Relaxed structures: Ti3SnC

One point defect at a time was put into Ti3SnC: Sn-on-C antisite; Sn vacancy. The perfect cell has 30 atoms. Its lattice was held, and the atoms relaxed.

Ti3SnC (Cmcm), relaxed in r2SCAN+SOC:
{"group": "Cmcm", "cell": {"a": 3.173, "b": 11.414, "c": 8.515}, "sites": [["C", "4a", 0, 0, 0], ["Sn", "4c", 0, 0.2553, 0.75], ["Ti", "4c", 0, 0.0302, 0.25], ["Ti", "8f", 0, 0.3823, 0.039]]}

A neutral Sn-on-C antisite in Ti3SnC (Cmcm), 30-atom cell, relaxed in r2SCAN:
{"group": "C2/m", "cell": {"a": 11.413, "b": 9.518, "c": 8.518, "beta": 90.0}, "sites": [["C", "2c", 0, 0, 0.5], ["C", "4g", 0, 0.3391, 0], ["C", "4h", 0, 0.3354, 0.5], ["Sn", "2a", 0, 0, 0], ["Sn", "4i", 0.2495, 0.5, 0.2462], ["Sn", "8j", 0.2406, 0.1626, 0.2621], ["Ti", "4i", 0.0394, 0, 0.2812], ["Ti", "4i", 0.1184, 0.5, 0.5358], ["Ti", "4i", 0.1192, 0.5, 0.9526], ["Ti", "8j", 0.0334, 0.3379, 0.2506], ["Ti", "8j", 0.1167, 0.1709, 0.5437], ["Ti", "8j", 0.1371, 0.1992, 0.9599]]}

A neutral Sn-on-C antisite in Ti3SnC (Cmcm), 30-atom cell, relaxed in PBEsol:
{"group": "C2/m", "cell": {"a": 11.295, "b": 9.443, "c": 8.469, "beta": 90.0}, "sites": [["C", "2c", 0, 0, 0.5], ["C", "4g", 0, 0.3395, 0], ["C", "4h", 0, 0.3354, 0.5], ["Sn", "2a", 0, 0, 0], ["Sn", "4i", 0.2495, 0, 0.7547], ["Sn", "8j", 0.2409, 0.163, 0.2624], ["Ti", "4i", 0.0394, 0, 0.281], ["Ti", "4i", 0.1193, 0.5, 0.5346], ["Ti", "4i", 0.1201, 0.5, 0.9533], ["Ti", "8j", 0.0328, 0.3383, 0.2506], ["Ti", "8j", 0.1169, 0.1705, 0.5431], ["Ti", "8j", 0.1377, 0.1998, 0.961]]}

A neutral Sn-on-C antisite in Ti3SnC (Cmcm), 30-atom cell, relaxed in r2SCAN+SOC:
{"group": "C2/m", "cell": {"a": 11.414, "b": 9.52, "c": 8.515, "beta": 90.0}, "sites": [["C", "2c", 0, 0, 0.5], ["C", "4g", 0, 0.3391, 0], ["C", "4h", 0, 0.3354, 0.5], ["Sn", "2a", 0, 0, 0], ["Sn", "4i", 0.2494, 0.5, 0.2462], ["Sn", "8j", 0.2406, 0.1626, 0.2621], ["Ti", "4i", 0.0394, 0, 0.2811], ["Ti", "4i", 0.1184, 0.5, 0.5359], ["Ti", "4i", 0.1192, 0.5, 0.9526], ["Ti", "8j", 0.0335, 0.3379, 0.2506], ["Ti", "8j", 0.1167, 0.1709, 0.5438], ["Ti", "8j", 0.1371, 0.1992, 0.9597]]}

A neutral Sn vacancy in Ti3SnC (Cmcm), 30-atom cell, relaxed in r2SCAN:
{"group": "Amm2", "cell": {"a": 8.518, "b": 9.518, "c": 11.413}, "sites": [["C", "4c", 0.2475, 0, 0.3359], ["C", "8f", 0.249, 0.1674, 0.8308], ["Sn", "2b", 0.5, 0, 0.5864], ["Sn", "4d", 0, 0.1807, 0.5773], ["Sn", "4e", 0.5, 0.1642, 0.0898], ["Ti", "2a", 0, 0, 0.3762], ["Ti", "2b", 0.5, 0, 0.3074], ["Ti", "4c", 0.2075, 0, 0.7123], ["Ti", "4c", 0.2838, 0, 0.9489], ["Ti", "4d", 0, 0.1679, 0.8608], ["Ti", "4e", 0.5, 0.1657, 0.8014], ["Ti", "8f", 0.2054, 0.1625, 0.2166], ["Ti", "8f", 0.2879, 0.1703, 0.4521]]}

A neutral Sn vacancy in Ti3SnC (Cmcm), 30-atom cell, relaxed in PBEsol:
{"group": "Amm2", "cell": {"a": 8.469, "b": 9.443, "c": 11.295}, "sites": [["C", "4c", 0.2476, 0, 0.3357], ["C", "8f", 0.249, 0.1674, 0.831], ["Sn", "2b", 0.5, 0, 0.5864], ["Sn", "4d", 0, 0.1793, 0.5776], ["Sn", "4e", 0.5, 0.1646, 0.0891], ["Ti", "2a", 0, 0, 0.3747], ["Ti", "2b", 0.5, 0, 0.3071], ["Ti", "4c", 0.2088, 0, 0.7121], ["Ti", "4c", 0.28, 0, 0.9505], ["Ti", "4d", 0, 0.1682, 0.8603], ["Ti", "4e", 0.5, 0.1655, 0.8028], ["Ti", "8f", 0.2063, 0.1625, 0.2157], ["Ti", "8f", 0.2873, 0.1699, 0.4525]]}

A neutral Sn vacancy in Ti3SnC (Cmcm), 30-atom cell, relaxed in r2SCAN+SOC:
{"group": "Amm2", "cell": {"a": 8.515, "b": 9.52, "c": 11.414}, "sites": [["C", "4c", 0.2475, 0, 0.3359], ["C", "8f", 0.249, 0.1674, 0.8308], ["Sn", "2b", 0.5, 0, 0.5864], ["Sn", "4d", 0, 0.1807, 0.5773], ["Sn", "4e", 0.5, 0.1642, 0.0899], ["Ti", "2a", 0, 0, 0.3763], ["Ti", "2b", 0.5, 0, 0.3074], ["Ti", "4c", 0.2074, 0, 0.7123], ["Ti", "4c", 0.2841, 0, 0.9488], ["Ti", "4d", 0, 0.1678, 0.8609], ["Ti", "4e", 0.5, 0.1657, 0.8013], ["Ti", "8f", 0.2053, 0.1624, 0.2166], ["Ti", "8f", 0.288, 0.1703, 0.4521]]}
